Computed properties of Ti2CoIr3 (R-3m)

This crystal was modelled from TiCo2 (Fd-3m) by replacing 75% of the Co by Ir in an ordered pattern.

Structure relaxed by r2SCAN in the program VASP. Relaxed separately: the machine-learned potential MACE-MPA-0.

Computing times, on virtual CPUs of a shared AMD EPYC server
Method | k-points | One run
r2SCAN (VASP) | 11×11×11 | not given
r2SCAN (GPAW) | 11×11×11 | 7.4 min on 8 CPUs
r2SCAN-L (VASP) | 11×11×11 | not given
MACE-MPA-0 | n/a | under 1 s on 1 CPU
One run is the wall time to compute the 6-atom cell from scratch, at fixed geometry with those k-points, plus any analysis of its bands, orbitals and charges, which differs between methods.

A machine-learned potential finds that this structure, once disturbed, distorts and gains at least 89 meV per atom. The properties listed below are for a state with no moment on Co. The density of states is a broadened average over interpolated bands, and can be 20% or more from the value at the Fermi level itself.

The crystal is trigonal (R-3m). Its primitive cell in JSON:
{"lattice_angstrom": [[0.0, 3.6292, 3.6292], [3.6292, 0.0, 3.6292], [3.4516, 3.4516, 0.1777]], "species": ["Ti", "Ti", "Ir", "Ir", "Ir", "Co"], "fractional": [[0.7509, 0.7509, 0.7472], [0.4991, 0.4991, 0.5028], [0.125, 0.125, 0.125], [0.625, 0.125, 0.125], [0.125, 0.625, 0.125], [0.125, 0.125, 0.625]]}

Method | Formation energy (eV/atom) | Volume per atom (Å³) | Bulk modulus (GPa) | Density of states within 0.4 eV of E_F (states/eV per atom)
r2SCAN | −0.448 | 14.76 | n/a | 1.25
MACE-MPA-0 | −0.464 | 14.92 | 230 | n/a

It has no band gap in r2SCAN, and the states at the Fermi level are mainly Ti d, Ir d and Co d.

At 0 K, MACE-MPA-0 finds it unstable, with imaginary vibration at the zone centre (down to 66i cm⁻¹).